Relaxed structures: YBiSe

The amount of S in YBiSe was varied, by putting it in place of one Se atom in cells of 24 and 12 atoms. In each cell the atoms and the lattice relaxed.

S substituting for Se in YBiSe (P4/nmm), 12.5% S, relaxed in r2SCAN (VASP):
{"group": "I4mm", "cell": {"a": 8.514, "c": 17.815}, "sites": [["Bi", "8d", 0, 0.2498, 0.0001], ["Bi", "8d", 0, 0.25, 0.4996], ["S", "2a", 0, 0, 0.3124], ["Se", "2a", 0, 0, 0.8133], ["Se", "4b", 0, 0.5, 0.3125], ["Se", "8c", 0.2496, 0.2496, 0.187], ["Y", "2a", 0, 0, 0.1572], ["Y", "2a", 0, 0, 0.6528], ["Y", "4b", 0, 0.5, 0.1514], ["Y", "8c", 0.2471, 0.2471, 0.3474]]}

S substituting for Se in YBiSe (P4/nmm), 12.5% S, relaxed in PBEsol (GPAW):
{"group": "I4mm", "cell": {"a": 8.424, "c": 17.521}, "sites": [["Bi", "8d", 0, 0.2498, 0], ["Bi", "8d", 0, 0.2499, 0.4998], ["S", "2a", 0, 0, 0.3134], ["Se", "2a", 0, 0, 0.8144], ["Se", "4b", 0, 0.5, 0.3135], ["Se", "8c", 0.2497, 0.2497, 0.1859], ["Y", "2a", 0, 0, 0.157], ["Y", "2a", 0, 0, 0.653], ["Y", "4b", 0, 0.5, 0.1515], ["Y", "8c", 0.2467, 0.2467, 0.3473]]}

S substituting for Se in YBiSe (P4/nmm), 25% S, relaxed in r2SCAN (VASP):
12
Lattice="-4.2604 4.2604 0 -4.2604 -4.2604 0 4.2604 0 8.8727" pbc="T T T"
Y -2.13 0 2.676
Y -6.391 0 2.811
Se -4.26 -2.13 3.315
Se -4.26 2.13 3.315
Se -2.13 0 5.543
S 2.13 0 5.546
Y 0 -2.13 6.157
Y 0 2.13 6.157
Bi -2.13 -2.13 8.865
Bi -4.26 0 8.865
Bi 0 0 8.865
Bi -2.13 2.13 8.865

S substituting for Se in YBiSe (P4/nmm), 25% S, relaxed in PBEsol (GPAW):
12
Lattice="-4.2121 4.2121 0 -4.2121 -4.2121 0 4.2121 0 8.7314" pbc="T T T"
Y -2.106 0 2.636
Y -6.318 0 2.764
Se -4.212 -2.106 3.243
Se -4.212 2.106 3.243
Se -2.106 0 5.472
S 2.106 0 5.477
Y 0 -2.106 6.056
Y 0 2.106 6.056
Bi -2.106 -2.105 8.726
Bi -4.211 0 8.726
Bi -0.001 0 8.726
Bi -2.106 2.105 8.726
